Relaxed structures: MnSO4

One point defect at a time was put into MnSO4: Mn vacancy; S interstitial. The perfect cell has 36 atoms. Its lattice was held, and the atoms relaxed.

A neutral Mn vacancy in MnSO4 (Cmcm), 36-atom cell, spin-polarized, relaxed in PBE (VASP):
{"group": "P-1", "cell": {"a": 8.177, "b": 8.47, "c": 8.735, "alpha": 117.15, "beta": 90.0, "gamma": 118.86}, "sites": [["Mn", "1f", 0.5, 0, 0.5], ["Mn", "2i", 0.1581, 0.3156, 0.8425], ["Mn", "2i", 0.3432, 0.6834, 0.6914], ["O", "2i", 0.0544, 0.6434, 0.1974], ["O", "2i", 0.0551, 0.0161, 0.2986], ["O", "2i", 0.0612, 0.6014, 0.6929], ["O", "2i", 0.1447, 0.3867, 0.1045], ["O", "2i", 0.2319, 0.3332, 0.595], ["O", "2i", 0.2782, 0.6795, 0.4138], ["O", "2i", 0.2945, 0.0348, 0.9839], ["O", "2i", 0.3009, 0.0596, 0.4967], ["O", "2i", 0.3731, 0.2739, 0.8672], ["O", "2i", 0.3742, 0.6696, 0.9337], ["O", "2i", 0.3993, 0.2806, 0.3647], ["O", "2i", 0.4687, 0.0189, 0.7579], ["S", "2i", 0.099, 0.5221, 0.2519], ["S", "2i", 0.2465, 0.1707, 0.4335], ["S", "2i", 0.4314, 0.1605, 0.9212]]}

A neutral S interstitial in MnSO4 (Cmcm), 36-atom cell, spin-polarized, relaxed in PBE (VASP):
37
Lattice="0 -8.1772 0 6.9236 4.0886 -2.6625 6.9236 0 5.325" pbc="T T T"
Mn 6.899 -4.104 -2.636
O 5.194 0.416 -1.374
O 8.599 -0.42 -1.256
O 8.711 3.717 -1.183
O 5.784 -4.184 -0.787
S 3.697 -2.369 -0.349
O 10.008 1.995 -0.102
Mn 6.782 0.012 0.033
Mn 3.421 0.108 -0.004
O 7.553 1.905 -0.047
S 8.737 2.761 -0.031
O 0.482 -6.18 0.107
O 2.954 -6.081 0.102
S 1.687 -5.331 0.142
O 6.634 -2.101 0.137
Mn 10.44 -0.055 0.088
S 5.573 -3.107 0.192
O 8.699 -4.63 1.254
O 4.986 0.471 1.4
O 12.19 0.357 1.506
O 5.398 -3.637 1.578
O 9.681 -0.433 1.967
O 7.292 -0.252 2.053
Mn 10.325 -4.067 2.394
O 8.301 -2.364 2.601
S 8.465 -0.893 2.64
S 5.09 -6.932 2.691
O 6.247 -6.036 2.663
S 12.172 1.267 2.698
O 13.442 2.017 2.66
O 10.983 2.131 2.69
O 3.808 -6.215 2.87
Mn 7.03 -4.071 2.927
O 10.878 -2.466 3.433
O 5.215 -7.901 3.849
O 8.581 -0.435 4.087
O 8.585 -4.433 4.268
